Relaxed structures: W2SnS4Se2

In W2SnS4Se2, one S atom in 16 (site 4 of 4) was replaced by Cl, As or Te. All runs used one cell of 36 atoms, in which the atoms and the lattice relaxed.

W2SnS4Se2 (P1), relaxed in r2SCAN+rVV10:
36
Lattice="-1.9992 6.6615 6.259 1.994 6.6594 -6.2584 -8.9474 -1.6615 0.0309" pbc="T T T"
S -2.715 4.995 -4.712
S -0.035 6.66 -4.709
Se -6.142 6.664 -4.57
Se -2.018 3.331 -1.755
Se -2.02 6.661 -1.755
Se -2.021 9.992 -1.754
S -4.749 1.666 -1.556
S -4.75 4.996 -1.556
S -4.751 8.327 -1.555
S -8.151 0.005 -1.447
S -8.152 3.335 -1.447
S -8.154 6.665 -1.447
S -8.155 9.995 -1.447
Sn -5.922 0.001 0.005
W -0.243 0 0.004
W -2.819 1.666 -0.016
Sn -5.923 3.331 0.005
W -0.244 3.33 0.004
W -2.821 4.997 -0.016
Sn -5.924 6.661 0.005
W -0.246 6.661 0.004
W -2.822 8.327 -0.016
Sn -5.926 9.991 0.005
W -0.247 9.991 0.004
W -2.823 11.657 -0.015
S -4.71 1.666 1.546
S -2.031 3.331 1.55
S -4.711 4.996 1.547
S -4.713 8.327 1.547
S -2.032 6.661 1.55
S -2.033 9.992 1.55
Se -8.137 3.335 1.689
Se -8.139 6.665 1.689
Se -8.14 9.995 1.689
Se -4.016 6.663 4.504
S -6.747 4.997 4.703

W2SnS4Se2 (P1), relaxed in rVV10:
36
Lattice="-2.0756 6.783 6.1649 2.0745 6.7833 -6.1657 -9.2798 -1.6951 0.0369" pbc="T T T"
S -2.746 5.088 -4.615
S -0.036 6.783 -4.605
Se -6.413 6.784 -4.425
Se -2.077 3.391 -1.757
Se -2.078 6.783 -1.757
Se -2.078 10.175 -1.757
S -4.826 1.696 -1.599
S -4.826 5.088 -1.599
S -4.827 8.48 -1.599
S -8.527 0 -1.442
S -8.528 3.392 -1.442
S -8.528 6.783 -1.443
S -8.528 10.175 -1.443
Sn -6.138 0 -0.027
W -0.269 0 0.03
W -2.957 1.697 -0.009
Sn -6.139 3.392 -0.028
W -0.269 3.391 0.03
W -2.957 5.088 -0.01
Sn -6.139 6.783 -0.028
W -0.269 6.783 0.03
W -2.958 8.48 -0.01
Sn -6.139 10.175 -0.028
W -0.269 10.174 0.03
W -2.958 11.871 -0.01
S -4.821 1.697 1.551
S -2.111 3.392 1.56
S -4.822 5.088 1.55
S -2.111 6.783 1.56
S -4.822 8.48 1.55
S -2.111 10.175 1.56
Se -8.487 3.392 1.74
Se -8.488 6.784 1.74
Se -8.488 10.175 1.74
Se -4.153 6.783 4.408
S -6.902 5.088 4.566

Cl substituting for S (site 4 of 4) in W2SnS4Se2 (P1), 1 in 16, relaxed in r2SCAN+rVV10 (doubtful: the result may have an error that comes from the set-up or the analysis):
36
Lattice="-2.0239 6.7045 6.2522 1.8779 6.648 -6.2415 -9.0482 -1.5622 -0.0632" pbc="T T T"
S -0.173 6.682 -4.764
S -2.854 5.009 -4.727
Se -6.398 6.8 -4.676
Se -2.083 3.382 -1.756
Se -2.16 6.701 -1.765
Se -2.191 10.049 -1.768
Cl -8.427 6.832 -1.683
S -8.263 0.153 -1.568
S -4.815 1.688 -1.589
S -8.313 3.492 -1.566
S -8.374 10.172 -1.552
S -4.885 5.019 -1.506
S -4.925 8.347 -1.504
W -2.911 1.695 -0.056
W -0.331 6.665 -0.065
W -0.376 10.075 -0.05
Sn -6.01 0.009 -0.048
W -0.226 0.017 -0.044
Sn -6.066 3.325 0.014
W -0.256 3.354 -0.044
W -2.936 5.038 -0.023
W -2.964 8.378 -0.022
Sn -6.128 10.035 0.034
W -3.019 11.712 -0.048
Sn -5.846 6.679 0.181
Se -8.308 6.844 1.435
S -4.766 1.671 1.511
S -2.072 3.359 1.486
S -2.093 6.71 1.505
S -2.146 10.066 1.502
Se -8.331 3.505 1.573
S -4.755 4.965 1.617
S -4.782 8.42 1.62
Se -8.404 10.167 1.589
Se -4.065 6.74 4.481
S -6.815 5.035 4.667

Cl substituting for S (site 4 of 4) in W2SnS4Se2 (P1), 1 in 16, relaxed in rVV10 (doubtful: the result may have an error that comes from the set-up or the analysis):
36
Lattice="-2.2014 6.8508 6.1509 1.9344 6.7607 -6.1405 -9.4298 -1.5148 -0.0163" pbc="T T T"
S -2.923 5.092 -4.605
S -0.225 6.818 -4.646
Se -6.771 7.041 -4.456
Se -6.728 3.644 -4.434
Se -2.171 3.457 -1.741
Se -2.263 6.852 -1.739
Se -2.329 10.275 -1.734
S -4.918 1.715 -1.635
S -4.982 5.101 -1.593
Cl -8.925 7.09 -1.598
S -5.048 8.522 -1.584
S -8.723 0.277 -1.502
S -8.798 3.685 -1.496
S -8.926 10.49 -1.476
Sn -6.263 0.014 -0.068
W -0.259 0.048 0.013
W -3.095 1.743 -0.039
Sn -6.345 3.397 -0.023
W -0.316 3.444 0.008
W -3.142 5.141 -0.025
W -0.412 6.822 0.01
W -3.201 8.556 -0.015
Sn -6.472 10.227 0.004
W -0.495 10.299 0.036
W -3.301 11.96 -0.03
Sn -6.19 6.803 0.072
S -4.915 1.714 1.53
S -2.209 3.45 1.497
S -2.269 6.855 1.515
S -2.358 10.287 1.52
S -4.946 5.087 1.588
Se -8.812 7.106 1.581
S -5.004 8.558 1.597
Se -8.786 3.69 1.692
Se -4.312 6.906 4.406
S -7.067 5.153 4.524

As substituting for S (site 4 of 4) in W2SnS4Se2 (P1), 1 in 16, relaxed in r2SCAN+rVV10 (doubtful: the result may have an error that comes from the set-up or the analysis):
36
Lattice="-2.026 6.7165 6.1485 2.0833 6.7407 -6.1533 -9.181 -1.7229 0.0413" pbc="T T T"
W 1.82 6.75 -6.094
S -2.774 5.043 -4.611
S -0.047 6.73 -4.622
Se -6.354 6.682 -4.386
Se -2.028 3.315 -1.709
S -4.695 4.933 -1.703
Se -1.984 6.705 -1.747
S -4.666 8.504 -1.69
Se -2.01 10.124 -1.719
S -4.824 1.646 -1.554
S -8.394 -0.066 -1.352
S -8.391 3.239 -1.401
S -8.393 10.088 -1.403
As -8.167 6.68 -1.054
Sn -5.572 6.722 -0.244
Sn -6.07 3.349 -0.069
Sn -6.078 10.103 -0.059
W -2.948 1.668 -0.005
W -2.876 5.016 -0.035
W -2.839 8.404 -0.036
W -2.937 11.781 0
Sn -6.094 0.005 0.06
W -0.25 3.348 0.057
W -0.315 6.552 0.074
W -0.309 10.246 0.079
Se -8.312 6.675 1.44
S -4.811 1.7 1.539
S -2.11 3.348 1.536
S -4.82 5.029 1.464
S -4.792 8.415 1.454
S -2.114 6.693 1.56
S -2.125 10.105 1.556
Se -8.353 3.262 1.742
Se -8.356 10.078 1.748
Se -4.103 6.703 4.463
S -6.893 5.06 4.601

As substituting for S (site 4 of 4) in W2SnS4Se2 (P1), 1 in 16, relaxed in rVV10 (doubtful: the result may have an error that comes from the set-up or the analysis):
36
Lattice="-2.1109 6.8377 6.0612 2.1939 6.8732 -6.0702 -9.6083 -1.771 0.0454" pbc="T T T"
W 1.882 6.883 -5.991
S -0.06 6.857 -4.553
S -2.813 5.139 -4.529
Se -6.706 3.413 -4.255
Se -6.737 6.782 -4.242
Se -2.11 3.382 -1.702
S -4.796 5.082 -1.722
Se -2.031 6.825 -1.733
S -4.754 8.608 -1.717
Se -2.06 10.302 -1.72
S -4.929 1.697 -1.629
S -8.897 -0.102 -1.355
S -8.872 3.26 -1.39
S -8.867 10.267 -1.399
As -8.597 6.782 -1.071
Sn -5.876 6.851 -0.239
Sn -6.319 3.419 -0.117
Sn -6.288 10.287 -0.129
Sn -6.356 0.01 -0.006
W -3.139 1.706 -0.01
W -3.024 5.121 -0.022
W -2.976 8.556 -0.03
W -3.096 11.982 -0.004
W -0.28 3.394 0.079
W -0.313 6.665 0.104
W -0.319 10.44 0.106
S -4.955 1.738 1.543
S -2.209 3.402 1.53
S -4.925 5.145 1.481
Se -8.744 6.783 1.502
S -4.886 8.559 1.466
S -2.182 6.82 1.557
S -2.201 10.289 1.558
Se -8.822 3.286 1.807
S -7.077 5.134 4.436
Se -4.286 6.819 4.384

Te substituting for S (site 4 of 4) in W2SnS4Se2 (P1), 1 in 16, relaxed in r2SCAN+rVV10:
36
Lattice="-2.0262 6.6926 6.3155 2.0223 6.6928 -6.3169 -9.0102 -1.6704 0.0493" pbc="T T T"
S -2.729 5.029 -4.772
S -0.04 6.692 -4.76
Se -6.139 6.691 -4.617
Te -8.165 6.694 -1.756
Se -2.027 3.338 -1.732
Se -2.058 6.673 -1.73
Se -2.055 10.06 -1.742
S -4.772 1.684 -1.551
S -4.749 4.998 -1.527
S -4.737 8.381 -1.535
S -8.232 0.003 -1.422
S -8.223 3.298 -1.403
S -8.233 10.095 -1.411
Sn -5.959 0.001 -0.031
W -0.259 0.011 0.031
W -2.851 1.675 0.001
Sn -5.962 3.346 0.037
W -0.254 3.334 0.035
W -2.839 5.004 0.008
W -0.273 6.617 0.021
Sn -5.89 6.695 0.042
W -2.83 8.376 0.001
Sn -5.962 10.038 0.021
W -0.281 10.117 0.016
W -2.862 11.721 -0.008
S -4.748 1.663 1.554
S -2.054 3.338 1.568
S -4.733 5.015 1.582
Se -8.214 6.7 1.635
S -2.053 6.689 1.565
S -4.723 8.375 1.57
S -2.062 10.057 1.564
Se -8.191 3.328 1.735
Se -8.197 10.066 1.727
Se -4.064 6.703 4.581
S -6.802 5.016 4.755

Te substituting for S (site 4 of 4) in W2SnS4Se2 (P1), 1 in 16, relaxed in rVV10:
36
Lattice="-2.1104 6.8198 6.2038 2.1102 6.8205 -6.2045 -9.3736 -1.7048 0.0547" pbc="T T T"
W 1.82 6.833 -6.143
S -2.772 5.133 -4.666
S -0.047 6.824 -4.646
Se -6.434 6.817 -4.465
Se -6.481 3.443 -4.407
Se -2.097 3.406 -1.734
Te -8.539 6.818 -1.722
Se -2.103 6.804 -1.718
Se -2.105 10.245 -1.729
S -4.852 1.72 -1.616
S -4.835 5.102 -1.581
S -4.816 8.532 -1.584
S -8.657 0.001 -1.422
S -8.639 3.359 -1.385
S -8.652 10.278 -1.39
Sn -6.19 0 -0.114
W -3.009 1.707 -0.002
Sn -6.193 3.408 -0.006
W -2.985 5.103 0.016
Sn -6.096 6.823 -0.014
W -2.972 8.531 0.015
Sn -6.192 10.229 -0.017
W -3.017 11.942 0
W -0.288 3.399 0.062
W -0.298 6.736 0.08
W -0.31 10.313 0.076
S -4.876 1.69 1.542
S -2.15 3.397 1.572
S -4.858 5.113 1.575
S -2.145 6.811 1.585
S -4.845 8.526 1.569
S -2.162 10.253 1.586
Se -8.6 6.826 1.699
Se -8.577 3.376 1.8
Se -4.214 6.826 4.471
S -6.963 5.104 4.584
